Orthorhombic CaPb2V2O7 from first principles

The starting structure is that of Ca3Mn2O7 (Cmc21), with Mn replaced by V, and the Ca on one of its sites replaced by Pb.

VASP relaxed the atoms and the lattice in PBE+U, with PBE PAW potentials (O, Ca_pv, V_pv, Pb_d), a 520 eV cutoff, Gaussian smearing of 0.05 eV, U = 3.25 eV on V d and 4×4×4 k-points along the computed cell's own vectors. r2SCAN was run once at that geometry, with no U, from the same starting spins. The spins are collinear and spin–orbit coupling is left out, so no moment has an orbital part. An atom's moment is the part within a sphere round it, so the atoms' moments needn't add up to the cell's. In a test, such moments on V to Ni lay typically 0.2 to 0.4 μB from measured ordered moments. In a test, a search of spin orders like the one below ended with antiparallel spins for three in four known antiferromagnets, and with parallel ones for seven in eight ferromagnets.

Computing times, on virtual CPUs of a shared server
Method | k-points | Work | Runs | Total CPU time
PBE+U (VASP) | 4×4×4 | 1 cell of 24 atoms, relaxed | 7 | 15 h
r2SCAN (VASP) | 4×4×4 | 1 cell of 24 atoms, fixed geometry | 1 | 7.1 h
A total includes any relaxation, mostly from another method's geometry, and further runs for band edges, spin states, other properties or references, whose cells and meshes can differ.

The PBE+U formation energy is against the pure elements, each relaxed by the same method but with no U on V. It includes the fitted corrections of Wang et al. (2021) that the Materials Project uses: −0.687 eV for each O and −1.700 eV for each V. In a test on known compounds, such values lay typically 0.05 eV per atom from measured enthalpies, and over 0.18 in one case of ten. It doesn't show whether the crystal is stable against other compounds.

The crystal is orthorhombic (Cmc21). Its 24-atom cell in JSON:
{"lattice_angstrom": [[10.781, -2.7487, 0.0], [10.781, 2.7487, 0.0], [0.0, 0.0, 5.5981]], "species": ["O", "O", "O", "O", "O", "O", "O", "O", "O", "O", "O", "O", "O", "O", "Ca", "Ca", "V", "V", "V", "V", "Pb", "Pb", "Pb", "Pb"], "fractional": [[0.306, 0.694, 0.2694], [0.694, 0.306, 0.7694], [0.0179, 0.1355, 0.4437], [0.1355, 0.0179, 0.9437], [0.9821, 0.8645, 0.9437], [0.8645, 0.9821, 0.4437], [0.5429, 0.6505, 0.553], [0.6505, 0.5429, 0.053], [0.4571, 0.3495, 0.053], [0.3495, 0.4571, 0.553], [0.3677, 0.9782, 0.2399], [0.9782, 0.3677, 0.7399], [0.6323, 0.0218, 0.7399], [0.0218, 0.6323, 0.2399], [0.7485, 0.2515, 0.205], [0.2515, 0.7485, 0.705], [0.1588, 0.6638, 0.249], [0.6638, 0.1588, 0.749], [0.8412, 0.3362, 0.749], [0.3362, 0.8412, 0.249], [0.5789, 0.0741, 0.2872], [0.0741, 0.5789, 0.7872], [0.4211, 0.9259, 0.7872], [0.9259, 0.4211, 0.2872]]}

Spin moments in μB, in the same order of atoms:
PBE+U: 0.00 0.00 0.00 0.00 0.00 0.00 0.00 0.00 0.00 0.00 0.04 −0.04 0.04 −0.04 0.00 0.00 0.99 −0.99 0.99 −0.99 0.00 0.00 0.00 0.00
r2SCAN: 0.00 0.00 0.00 0.00 0.00 0.00 0.00 0.00 0.00 0.00 0.06 −0.06 0.06 −0.06 0.00 0.00 0.95 −0.94 0.95 −0.94 0.00 0.00 0.00 0.00

Net spin moment of the 24-atom cell: PBE+U gives 0.00 μB, r2SCAN gives 0.00 μB
Formation energy: PBE+U gives −2.326 eV/atom
Volume: PBE+U gives 13.82 Å³ per atom

In PBE+U the state given has antiparallel spins that cancel, and a gap at the computed k-points. Its spins started with sizes of 3 μB on V. The crystal was first relaxed from a start with parallel spins, and two other patterns of signs were then tried at that geometry. The lower lay 5 meV per atom of V below the first state, so it was relaxed in its turn and is the one given. The first had parallel spins, with a net moment of 4.00 μB for this cell. So small a difference leaves the true order open. The relaxation kept the symmetry of the atoms and their starting spins. Any distortions of under 0.02 Å were then averaged out.